Relaxed structures: Ba2SeTe

In Ba2SeTe, a fraction x of the Te atoms was replaced by S. Every composition used one cell of 12 atoms with 3 of these sites, and the atoms and the lattice relaxed.

Ba2SeTe (started in P4/mmm), relaxed in TM (VASP):
{"group": "C2/m", "cell": {"a": 6.81, "b": 6.81, "c": 6.813, "beta": 90.01}, "sites": [["Ba", "2a", 0, 0, 0], ["Ba", "2d", 0, 0.5, 0.5], ["Se", "2b", 0, 0.5, 0], ["Te", "2c", 0, 0, 0.5]]}

Ba2SeTe (P4/mmm), relaxed in revPBE0 (our DFT code):
{"group": "P4/mmm", "cell": {"a": 4.883, "c": 6.909}, "sites": [["Ba", "1a", 0, 0, 0], ["Ba", "1d", 0.5, 0.5, 0.5], ["Se", "1c", 0.5, 0.5, 0], ["Te", "1b", 0, 0, 0.5]]}

Ba6Se3Te2S (C2/m), relaxed in HSE06 (our DFT code):
{"group": "C2/m", "cell": {"a": 15.039, "b": 6.765, "c": 9.522, "beta": 108.45}, "sites": [["Ba", "2b", 0, 0.5, 0], ["Ba", "2d", 0, 0.5, 0.5], ["Ba", "4i", 0.1579, 0, 0.3399], ["Ba", "4i", 0.1603, 0, 0.8176], ["S", "2c", 0, 0, 0.5], ["Se", "2a", 0, 0, 0], ["Se", "4i", 0.1654, 0.5, 0.3364], ["Te", "4i", 0.1719, 0.5, 0.8344]]}

Ba6Se3Te2S (C2/m), relaxed in PBEsol (our DFT code):
{"group": "C2/m", "cell": {"a": 14.837, "b": 6.672, "c": 9.396, "beta": 108.46}, "sites": [["Ba", "2a", 0, 0, 0], ["Ba", "2c", 0, 0, 0.5], ["Ba", "4i", 0.1579, 0.5, 0.84], ["Ba", "4i", 0.1602, 0.5, 0.3175], ["S", "2b", 0, 0.5, 0], ["Se", "2d", 0, 0.5, 0.5], ["Se", "4i", 0.1655, 0, 0.8361], ["Te", "4i", 0.1725, 0, 0.335]]}

Ba6Se3Te2S (C2/m), relaxed in r2SCAN (our DFT code):
{"group": "C2/m", "cell": {"a": 15.074, "b": 6.779, "c": 9.544, "beta": 108.45}, "sites": [["Ba", "2b", 0, 0.5, 0], ["Ba", "2d", 0, 0.5, 0.5], ["Ba", "4i", 0.158, 0, 0.3399], ["Ba", "4i", 0.1604, 0, 0.8178], ["S", "2c", 0, 0, 0.5], ["Se", "2a", 0, 0, 0], ["Se", "4i", 0.1655, 0.5, 0.3363], ["Te", "4i", 0.1719, 0.5, 0.8344]]}

Ba6Se3Te2S (C2/m), relaxed in TM (VASP):
{"group": "C2/m", "cell": {"a": 14.952, "b": 6.72, "c": 9.468, "beta": 108.46}, "sites": [["Ba", "2b", 0, 0.5, 0], ["Ba", "2d", 0, 0.5, 0.5], ["Ba", "4i", 0.158, 0, 0.34], ["Ba", "4i", 0.1602, 0, 0.8176], ["S", "2c", 0, 0, 0.5], ["Se", "2a", 0, 0, 0], ["Se", "4i", 0.1656, 0.5, 0.336], ["Te", "4i", 0.1723, 0.5, 0.8348]]}

Ba6Se3Te2S (C2/m), relaxed in revPBE0 (our DFT code):
{"group": "C2/m", "cell": {"a": 15.148, "b": 6.815, "c": 9.591, "beta": 108.44}, "sites": [["Ba", "2b", 0, 0.5, 0], ["Ba", "2d", 0, 0.5, 0.5], ["Ba", "4i", 0.1579, 0, 0.3399], ["Ba", "4i", 0.1604, 0, 0.8178], ["S", "2c", 0, 0, 0.5], ["Se", "2a", 0, 0, 0], ["Se", "4i", 0.1654, 0.5, 0.3365], ["Te", "4i", 0.1716, 0.5, 0.8341]]}

Ba6Se3TeS2 (C2/m), relaxed in PBEsol (our DFT code):
{"group": "C2/m", "cell": {"a": 14.599, "b": 6.571, "c": 9.247, "beta": 108.41}, "sites": [["Ba", "2b", 0, 0.5, 0], ["Ba", "2d", 0, 0.5, 0.5], ["Ba", "4i", 0.1723, 0, 0.8474], ["Ba", "4i", 0.1761, 0, 0.327], ["S", "4i", 0.164, 0.5, 0.8354], ["Se", "2a", 0, 0, 0], ["Se", "4i", 0.1676, 0.5, 0.3313], ["Te", "2c", 0, 0, 0.5]]}

Ba2SeS (P4/mmm), relaxed in HSE06 (our DFT code):
{"group": "P4/mmm", "cell": {"a": 4.615, "c": 6.527}, "sites": [["Ba", "1a", 0, 0, 0], ["Ba", "1d", 0.5, 0.5, 0.5], ["S", "1b", 0, 0, 0.5], ["Se", "1c", 0.5, 0.5, 0]]}

Ba2SeS (P4/mmm), relaxed in TM (VASP):
{"group": "P4/mmm", "cell": {"a": 4.592, "c": 6.494}, "sites": [["Ba", "1a", 0, 0, 0], ["Ba", "1d", 0.5, 0.5, 0.5], ["S", "1b", 0, 0, 0.5], ["Se", "1c", 0.5, 0.5, 0]]}

Ba2SeS (P4/mmm), relaxed in revPBE0 (our DFT code):
{"group": "P4/mmm", "cell": {"a": 4.646, "c": 6.572}, "sites": [["Ba", "1a", 0, 0, 0], ["Ba", "1d", 0.5, 0.5, 0.5], ["S", "1b", 0, 0, 0.5], ["Se", "1c", 0.5, 0.5, 0]]}
